Crystal record: SnPb2HgSeTe3 (Pm)

This crystal was built from Pb3HgSeTe3 (Amm2; itself made from PbTe by substitution) by replacing 33.3% of the Pb by Sn in an ordered pattern.

Structure relaxed by PBEsol in the program VASP. Relaxed separately: the machine-learned potential SevenNet-0.

Computing times, on virtual CPUs of a shared server
Method | k-points | One run
PBEsol (VASP) | 6×4×4 | 4.5 min on 1 CPU
mBJ (VASP) | 6×4×4 | 23 min on 1 CPU
HSEsol (VASP) | 3×2×2 | 5.1 min on 2 CPUs
SevenNet-0 | n/a | under 1 s on 1 CPU
One run is the wall time to compute the 8-atom cell from scratch, at fixed geometry with those k-points, plus any analysis of its bands, orbitals and charges, which differs between methods.

Property | Method and value
Formation energy (eV/atom) | PBEsol gives −0.283, SevenNet-0 gives −0.330
Volume per atom (Å³) | PBEsol gives 30.93, SevenNet-0 gives 33.19
Bulk modulus (GPa) | SevenNet-0 gives 22

It has no band gap in PBEsol.

At 0 K, SevenNet-0 finds no imaginary vibration in a supercell of 64 atoms.

Monoclinic, Pm (No. 6), with a = 7.504 Å, b = 4.499 Å, c = 7.608 Å, β = 105.6°
Se 1a (0.475, 0, 0.487)
Te 1a (0.011, 0, 0.007), 1b (0.960, 1/2, 0.496), 1b (0.488, 1/2, 0.947)
Hg 1b (0.810, 1/2, 0.809)
Sn 1a (0.250, 0, 0.727)
Pb 1b (0.276, 1/2, 0.278), 1a (0.730, 0, 0.249)

Sn has 1 Se at 2.80 and 5 Te at 3.07 to 3.29 Å; Hg has 4 Te at 2.88 to 2.90 Å.